Tetragonal Mg4Ni3In from first principles

Mg4Ni3In was modelled from Mg4Pd3In (P4/mmm) by replacing Pd by Ni.

r2SCAN: meta-GGA DFT (VASP), gave the structure
PET-OMat-S: machine-learned potential, relaxed for itself

Computing times, on virtual CPUs of a shared Intel Xeon server
Method | k-points | One run
r2SCAN (VASP) | 9×9×6 | 4 min on 2 CPUs
rSCAN (VASP) | 9×9×6 | 4.2 min on 2 CPUs
SCAN+rVV10 (VASP) | 9×9×6 | 8 min on 2 CPUs
PET-OMat-S | n/a | under 1 s on 1 CPU
One run is the wall time to compute the 8-atom cell from scratch, at fixed geometry with those k-points, plus any analysis of its bands, orbitals and charges, which differs between methods.

The properties listed below are for a state with no moment on Ni. The density of states is a broadened average over interpolated bands, and can be 20% or more from the value at the Fermi level itself.

Property | Method and value
Formation energy (eV/atom) | r2SCAN gives −0.093, PET-OMat-S gives −0.112
Volume per atom (Å³) | r2SCAN gives 15.60, PET-OMat-S gives 15.96
Bulk modulus (GPa) | PET-OMat-S gives 74
Density of states at E_F (states/eV per atom) | r2SCAN gives 0.45

It has no band gap in r2SCAN, and the states at the Fermi level are mainly Ni d. r2SCAN in the program GPAW has no result, as it didn't converge within the allowed steps.

At 0 K, PET-OMat-S finds it unstable, with imaginary vibration in a supercell of 32 atoms (down to 38i cm⁻¹).

The crystal is tetragonal (P4/mmm). Its primitive cell in fractional coordinates:
a, b, c = 4.133, 4.133, 7.307 Å; α, β, γ = 90°, 90°, 90°
Mg 0 0.5 0.2179
Mg 0 0.5 0.7821
Mg 0.5 0 0.2179
Mg 0.5 0 0.7821
Ni 0 0 0
Ni 0 0 0.5
Ni 0.5 0.5 0
In 0.5 0.5 0.5